Relaxed structures: PbCd5Se4Te2

In PbCd5Se4Te2, every Cd atom was replaced by Mg or Zn. Each began in the structure of PbCd5Se4Te2, and the atoms and the lattice relaxed within its symmetry.

PbCd5Se4Te2 (P3m1), unstable to distortion according to a learned potential, relaxed in r2SCAN (VASP):
{"group": "P3m1", "cell": {"a": 4.478, "c": 22.59}, "sites": [["Cd", "1b", "1/3", "2/3", 0.0108], ["Cd", "1b", "1/3", "2/3", 0.3155], ["Cd", "1c", "2/3", "1/3", 0.163], ["Cd", "1c", "2/3", "1/3", 0.4884], ["Cd", "1c", "2/3", "1/3", 0.8592], ["Pb", "1b", "1/3", "2/3", 0.6651], ["Se", "1b", "1/3", "2/3", 0.1297], ["Se", "1c", "2/3", "1/3", 0.282], ["Se", "1c", "2/3", "1/3", 0.6067], ["Se", "1c", "2/3", "1/3", 0.9776], ["Te", "1b", "1/3", "2/3", 0.4424], ["Te", "1b", "1/3", "2/3", 0.8112]]}

PbCd5Se4Te2 (P3m1), unstable to distortion according to a learned potential, relaxed in PBEsol (VASP):
{"group": "P3m1", "cell": {"a": 4.438, "c": 22.387}, "sites": [["Cd", "1b", "1/3", "2/3", 0.0105], ["Cd", "1b", "1/3", "2/3", 0.3159], ["Cd", "1c", "2/3", "1/3", 0.1631], ["Cd", "1c", "2/3", "1/3", 0.4887], ["Cd", "1c", "2/3", "1/3", 0.8589], ["Pb", "1b", "1/3", "2/3", 0.6655], ["Se", "1b", "1/3", "2/3", 0.1295], ["Se", "1c", "2/3", "1/3", 0.2822], ["Se", "1c", "2/3", "1/3", 0.6068], ["Se", "1c", "2/3", "1/3", 0.9772], ["Te", "1b", "1/3", "2/3", 0.4426], ["Te", "1b", "1/3", "2/3", 0.8108]]}

PbCd5Se4Te2 (P3m1), unstable to distortion according to a learned potential, relaxed in SG4 (VASP):
{"group": "P3m1", "cell": {"a": 4.442, "c": 22.358}, "sites": [["Cd", "1b", "1/3", "2/3", 0.0105], ["Cd", "1b", "1/3", "2/3", 0.3155], ["Cd", "1c", "2/3", "1/3", 0.1629], ["Cd", "1c", "2/3", "1/3", 0.4885], ["Cd", "1c", "2/3", "1/3", 0.8592], ["Pb", "1b", "1/3", "2/3", 0.6655], ["Se", "1b", "1/3", "2/3", 0.1297], ["Se", "1c", "2/3", "1/3", 0.2821], ["Se", "1c", "2/3", "1/3", 0.6069], ["Se", "1c", "2/3", "1/3", 0.9776], ["Te", "1b", "1/3", "2/3", 0.4424], ["Te", "1b", "1/3", "2/3", 0.8109]]}

PbMg5Se4Te2 (P3m1), unstable to distortion according to a learned potential, relaxed in PBEsol (VASP):
{"group": "P3m1", "cell": {"a": 4.388, "c": 21.79}, "sites": [["Mg", "1b", "1/3", "2/3", 0.0126], ["Mg", "1b", "1/3", "2/3", 0.3091], ["Mg", "1c", "2/3", "1/3", 0.1611], ["Mg", "1c", "2/3", "1/3", 0.485], ["Mg", "1c", "2/3", "1/3", 0.8646], ["Pb", "1b", "1/3", "2/3", 0.6664], ["Se", "1b", "1/3", "2/3", 0.1313], ["Se", "1c", "2/3", "1/3", 0.2797], ["Se", "1c", "2/3", "1/3", 0.6042], ["Se", "1c", "2/3", "1/3", 0.9831], ["Te", "1b", "1/3", "2/3", 0.4385], ["Te", "1b", "1/3", "2/3", 0.8161]]}

PbMg5Se4Te2 (P3m1), unstable to distortion according to a learned potential, relaxed in SG4 (VASP):
{"group": "P3m1", "cell": {"a": 4.389, "c": 21.693}, "sites": [["Mg", "1b", "1/3", "2/3", 0.0128], ["Mg", "1b", "1/3", "2/3", 0.3078], ["Mg", "1c", "2/3", "1/3", 0.1606], ["Mg", "1c", "2/3", "1/3", 0.4842], ["Mg", "1c", "2/3", "1/3", 0.8657], ["Pb", "1b", "1/3", "2/3", 0.6663], ["Se", "1b", "1/3", "2/3", 0.1317], ["Se", "1c", "2/3", "1/3", 0.2796], ["Se", "1c", "2/3", "1/3", 0.6039], ["Se", "1c", "2/3", "1/3", 0.9843], ["Te", "1b", "1/3", "2/3", 0.4378], ["Te", "1b", "1/3", "2/3", 0.817]]}

PbZn5Se4Te2 (P3m1), unstable to distortion according to a learned potential, relaxed in PBEsol (VASP):
{"group": "P3m1", "cell": {"a": 4.131, "c": 21.508}, "sites": [["Pb", "1b", "1/3", "2/3", 0.6663], ["Se", "1b", "1/3", "2/3", 0.1309], ["Se", "1c", "2/3", "1/3", 0.2795], ["Se", "1c", "2/3", "1/3", 0.5943], ["Se", "1c", "2/3", "1/3", 0.9826], ["Te", "1b", "1/3", "2/3", 0.4363], ["Te", "1b", "1/3", "2/3", 0.8213], ["Zn", "1b", "1/3", "2/3", 0.0155], ["Zn", "1b", "1/3", "2/3", 0.3126], ["Zn", "1c", "2/3", "1/3", 0.164], ["Zn", "1c", "2/3", "1/3", 0.4804], ["Zn", "1c", "2/3", "1/3", 0.8681]]}

PbZn5Se4Te2 (P3m1), unstable to distortion according to a learned potential, relaxed in SG4 (VASP):
{"group": "P3m1", "cell": {"a": 4.129, "c": 21.478}, "sites": [["Pb", "1b", "1/3", "2/3", 0.6665], ["Se", "1b", "1/3", "2/3", 0.131], ["Se", "1c", "2/3", "1/3", 0.2794], ["Se", "1c", "2/3", "1/3", 0.5943], ["Se", "1c", "2/3", "1/3", 0.983], ["Te", "1b", "1/3", "2/3", 0.436], ["Te", "1b", "1/3", "2/3", 0.8214], ["Zn", "1b", "1/3", "2/3", 0.0155], ["Zn", "1b", "1/3", "2/3", 0.3121], ["Zn", "1c", "2/3", "1/3", 0.1638], ["Zn", "1c", "2/3", "1/3", 0.4803], ["Zn", "1c", "2/3", "1/3", 0.8684]]}

PbZn5Se4Te2 (P3m1), held on the lattice of PbCd5Se4Te2, relaxed in r2SCAN (VASP):
{"group": "P3m1", "cell": {"a": 4.478, "c": 22.589}, "sites": [["Pb", "1b", "1/3", "2/3", 0.6554], ["Se", "1b", "1/3", "2/3", 0.1333], ["Se", "1c", "2/3", "1/3", 0.2792], ["Se", "1c", "2/3", "1/3", 0.5914], ["Se", "1c", "2/3", "1/3", 0.9873], ["Te", "1b", "1/3", "2/3", 0.436], ["Te", "1b", "1/3", "2/3", 0.8306], ["Zn", "1b", "1/3", "2/3", 0.0181], ["Zn", "1b", "1/3", "2/3", 0.3096], ["Zn", "1c", "2/3", "1/3", 0.1639], ["Zn", "1c", "2/3", "1/3", 0.475], ["Zn", "1c", "2/3", "1/3", 0.8717]]}

PbZn5Se4Te2 (P3m1), held on the lattice of PbCd5Se4Te2, relaxed in PBEsol (VASP):
{"group": "P3m1", "cell": {"a": 4.438, "c": 22.387}, "sites": [["Pb", "1b", "1/3", "2/3", 0.6559], ["Se", "1b", "1/3", "2/3", 0.1329], ["Se", "1c", "2/3", "1/3", 0.2796], ["Se", "1c", "2/3", "1/3", 0.5921], ["Se", "1c", "2/3", "1/3", 0.9862], ["Te", "1b", "1/3", "2/3", 0.4366], ["Te", "1b", "1/3", "2/3", 0.8289], ["Zn", "1b", "1/3", "2/3", 0.0179], ["Zn", "1b", "1/3", "2/3", 0.3104], ["Zn", "1c", "2/3", "1/3", 0.1644], ["Zn", "1c", "2/3", "1/3", 0.4758], ["Zn", "1c", "2/3", "1/3", 0.8712]]}

PbZn5Se4Te2 (P3m1), held on the lattice of PbCd5Se4Te2, relaxed in SG4 (VASP):
{"group": "P3m1", "cell": {"a": 4.442, "c": 22.357}, "sites": [["Pb", "1b", "1/3", "2/3", 0.6554], ["Se", "1b", "1/3", "2/3", 0.1332], ["Se", "1c", "2/3", "1/3", 0.2795], ["Se", "1c", "2/3", "1/3", 0.5916], ["Se", "1c", "2/3", "1/3", 0.987], ["Te", "1b", "1/3", "2/3", 0.4361], ["Te", "1b", "1/3", "2/3", 0.8299], ["Zn", "1b", "1/3", "2/3", 0.018], ["Zn", "1b", "1/3", "2/3", 0.3096], ["Zn", "1c", "2/3", "1/3", 0.1642], ["Zn", "1c", "2/3", "1/3", 0.4752], ["Zn", "1c", "2/3", "1/3", 0.872]]}
